Orthorhombic Pt2GeBi from first principles

The starting structure is a calculated one from the Alexandria database (agm005749114).

Method
Structure relaxed by r2SCAN in our DFT code. Also run on that structure: the hybrid HSE06 (our DFT code). Relaxed separately: PBEsol (our DFT code) and r2SCAN+SOC (our DFT code).

Computing times, on virtual CPUs of a shared AMD EPYC server
Method | k-points | One run
r2SCAN (our DFT code) | 4×5×6 | 71 s on 2 CPUs
r2SCAN (VASP) | 4×5×6 | not given
PBEsol (our DFT code) | 4×5×6 | 80 s on 1 CPU
r2SCAN+SOC (our DFT code) | 4×5×6 | 82 s on 6 CPUs
OFR2 (VASP) | 4×5×6 | not given
HSE06 (our DFT code) | 4×5×6 | 68 s on 12 CPUs
One run is the wall time to compute the 16-atom cell from scratch, at fixed geometry with those k-points, plus any analysis of its bands, orbitals and charges, which differs between methods.

HSE06 tends to make a metal's bands too wide and its moments too large, so a GGA is often nearer to measurement. The density of states is a broadened average over interpolated bands, and can be 20% or more from the value at the Fermi level itself.

Structure
The crystal is orthorhombic (Pbcm). Its primitive cell in POSCAR format:
Pt2GeBi
1.0
8.0905 0 0
0 7.1484 0
0 0 5.5249
Ge Pt Bi
4 8 4
Direct
0.1207 0.0605 0.25
0.8793 0.9395 0.75
0.1207 0.4395 0.75
0.8793 0.5605 0.25
0.0855 0.75 0
0.9145 0.25 0
0.9145 0.25 0.5
0.0855 0.75 0.5
0.6763 0.75 0
0.3237 0.25 0
0.3237 0.25 0.5
0.6763 0.75 0.5
0.3761 0.5908 0.25
0.6239 0.4092 0.75
0.3761 0.9092 0.75
0.6239 0.0908 0.25

Stability
At 0 K, PBEsol finds no imaginary vibration at the zone centre.

Properties
Property | Method and value
Formation energy (eV/atom) | r2SCAN gives −0.335, PBEsol gives −0.350, r2SCAN+SOC gives −0.259
Volume per atom (Å³) | r2SCAN gives 19.97, PBEsol gives 19.53, r2SCAN+SOC gives 20.06
Bulk modulus (GPa) | PBEsol gives 131
Density of states within 0.4 eV of E_F (states/eV per atom) | r2SCAN gives 0.43, HSE06 gives 0.37, PBEsol gives 0.45, r2SCAN+SOC gives 0.43
Shear modulus (GPa) | PBEsol gives 31
Debye temperature from elasticity (K) | PBEsol gives 183
Highest phonon at Γ (cm⁻¹) | PBEsol gives 228

It has no band gap in r2SCAN. It has none in HSE06 either.